Relaxed structures: Ru2Co4Cu

The amount of Ag in Ru2Co4Cu was varied, by putting it in place of one Ru atom (site 2 of 4) in cells of 42 and 14 atoms. In each cell the atoms and the lattice relaxed.

Ru2Co4Cu (P3m1), spin-polarized, relaxed in PBEsol:
{"group": "P3m1", "cell": {"a": 2.572, "c": 28.313}, "sites": [["Co", "1a", 0, 0, 0.6856], ["Co", "1a", 0, 0, 0.8221], ["Co", "1a", 0, 0, 0.9586], ["Co", "1c", "2/3", "1/3", 0.0265], ["Co", "1c", "2/3", "1/3", 0.3233], ["Co", "1c", "2/3", "1/3", 0.4663], ["Co", "1c", "2/3", "1/3", 0.7536], ["Co", "1c", "2/3", "1/3", 0.8902], ["Cu", "1a", 0, 0, 0.3949], ["Cu", "1a", 0, 0, 0.5376], ["Ru", "1a", 0, 0, 0.0992], ["Ru", "1a", 0, 0, 0.2516], ["Ru", "1c", "2/3", "1/3", 0.1755], ["Ru", "1c", "2/3", "1/3", 0.6151]]}

Ag substituting for Ru (site 2 of 4) in Ru2Co4Cu (P3m1), 8.33% Ag, spin-polarized, relaxed in PBEsol:
{"group": "P31m", "cell": {"a": 4.451, "c": 28.474}, "sites": [["Ag", "1a", 0, 0, 0.1753], ["Co", "1a", 0, 0, 0.0251], ["Co", "1a", 0, 0, 0.3247], ["Co", "1a", 0, 0, 0.4673], ["Co", "1a", 0, 0, 0.7532], ["Co", "1a", 0, 0, 0.8891], ["Co", "2b", "1/3", "2/3", 0.0246], ["Co", "2b", "1/3", "2/3", 0.3251], ["Co", "2b", "1/3", "2/3", 0.4673], ["Co", "2b", "1/3", "2/3", 0.7532], ["Co", "2b", "1/3", "2/3", 0.8891], ["Co", "3c", 0, 0.3332, 0.6856], ["Co", "3c", 0, 0.3333, 0.8214], ["Co", "3c", 0, 0.3333, 0.9572], ["Cu", "3c", 0, 0.3331, 0.3964], ["Cu", "3c", 0, 0.3333, 0.5383], ["Ru", "1a", 0, 0, 0.6155], ["Ru", "2b", "1/3", "2/3", 0.1756], ["Ru", "2b", "1/3", "2/3", 0.6154], ["Ru", "3c", 0, 0.3336, 0.2549], ["Ru", "3c", 0, 0.3339, 0.0959]]}

Ag substituting for Ru (site 2 of 4) in Ru2Co4Cu (P3m1), 25% Ag, spin-polarized, relaxed in PBEsol:
14
Lattice="2.5697 0 0 -1.2848 2.2254 0 0 0 28.8424" pbc="T T T"
Co 1.285 0.742 0.591
Ru 0 0 2.578
Ag 1.285 0.742 5.063
Ru 0 0 7.553
Co 1.285 0.742 9.502
Cu 0 0 11.537
Co 1.285 0.742 13.557
Cu 0 0 15.576
Ru 1.285 0.742 17.772
Co 0 0 19.769
Co 1.285 0.742 21.695
Co 0 0 23.634
Co 1.285 0.742 25.564
Co 0 0 27.505
